Relaxed structures: Ga2AlSbAs2

Films of Ga2AlSbAs2 were cut with (010) or (100) faces. Each has the bulk's composition, and bare surfaces. Indices refer to the conventional cell of the ordered crystal (Imm2). On the tetragonal axes of the simpler crystal in which Al and Ga aren't told apart, (010) is of the type {100} and (100) is of the type {100}. The in-plane lattice was held at the bulk's, and all atoms relaxed.

The (010) surface of Ga2AlSbAs2 (Imm2), 8.3 Å film, relaxed in PBEsol (GPAW):
24
Lattice="17.4712 0 0 0 4.1315 0 0 0 19.2033" pbc="T T F"
As 1.62 0 6.228
Sb 7.304 0 6.185
As 12.838 0 6.3
Al 14.022 2.066 6.921
Ga 2.73 2.066 7.014
Ga 8.541 2.066 7.154
Ga 0.292 0 8.315
Al 5.931 0 8.481
Ga 11.761 0 8.533
Sb 16.151 2.066 8.468
As 4.536 2.066 8.66
As 10.365 2.066 8.77
As 1.63 0 10.433
As 13.272 0 10.543
Sb 7.415 0 10.735
Ga 3.025 2.066 10.671
Al 14.667 2.066 10.722
Ga 9.027 2.066 10.888
Ga 17.277 0 12.049
Ga 11.465 0 12.189
Al 5.287 0 12.282
As 4.102 2.066 12.904
As 10.355 2.066 12.975
Sb 16.04 2.066 13.019
